Crystal record: MnOs4C2P (I4/mcm)

The starting structure is that of MnFe4B2P (I4/mcm), with B replaced by C, and Fe replaced by Os.

Method
VASP relaxed the atoms and the lattice in PBE, with PBE PAW potentials (C, P, Mn_pv, Os), a 520 eV cutoff, Gaussian smearing of 0.1 eV and 7×7×7 k-points along the computed cell's own vectors. The spins are collinear and spin–orbit coupling is left out, so no moment has an orbital part. An atom's moment is the part within a sphere round it, so the atoms' moments needn't add up to the cell's. In a test, such moments on V to Ni lay typically 0.2 to 0.4 μB from measured ordered moments. In a test, a search of spin orders like the one below ended with antiparallel spins for three in four known antiferromagnets, and with parallel ones for seven in eight ferromagnets.

Computing times, on virtual CPUs of a shared Intel Xeon server
Method | k-points | Work | Runs | Total CPU time
PBE (VASP) | 7×7×7 | 1 cell of 16 atoms, relaxed | 4 | 92 min
A total includes any relaxation, mostly from another method's geometry, and further runs for band edges, spin states, other properties or references, whose cells and meshes can differ.

The atoms moved far, or the cell changed much in shape, as it relaxed. So its bonds may not be those of the starting structure. The PBE formation energy is against the pure elements, each relaxed by the same method, and has no fitted corrections. In a test on known compounds, such values lay typically 0.05 eV per atom from measured enthalpies, and over 0.18 in one case of ten.

Results
Net spin moment of the 16-atom cell: PBE gives 4.25 μB
Formation energy: PBE gives 0.373 eV/atom
Volume: PBE gives 12.37 Å³ per atom

In PBE the state given has parallel spins, and no gap or one of under 0.1 eV. Its spins started with sizes of 4 μB on Mn. The crystal was first relaxed from a start with parallel spins, and one other pattern of signs was then tried at that geometry. The first state is the one given. The other had antiparallel spins that cancel, and lay 15 meV per atom of Mn above it. An order that wasn't tried may lie lower. The relaxation kept the symmetry of the atoms and their starting spins. Any distortions of under 0.02 Å were then averaged out.

As the formation energy is positive, the crystal is unstable against its elements in this method.

Structure
The crystal is tetragonal, I4/mcm (No. 140), with a = 5.561 Å, c = 12.802 Å. These and the sites are of the conventional cell, and the computed one has 16 atoms.

Element | Site | Position | Spin moment in PBE (μB)
C | 8h | 0.3229, 0.1771, 0 | −0.07
P | 4a | 0, 0, 1/4 | −0.01
Mn | 4c | 0, 0, 0 | 2.12
Os | 16l | 0.3331, 0.1669, 0.1484 | 0.05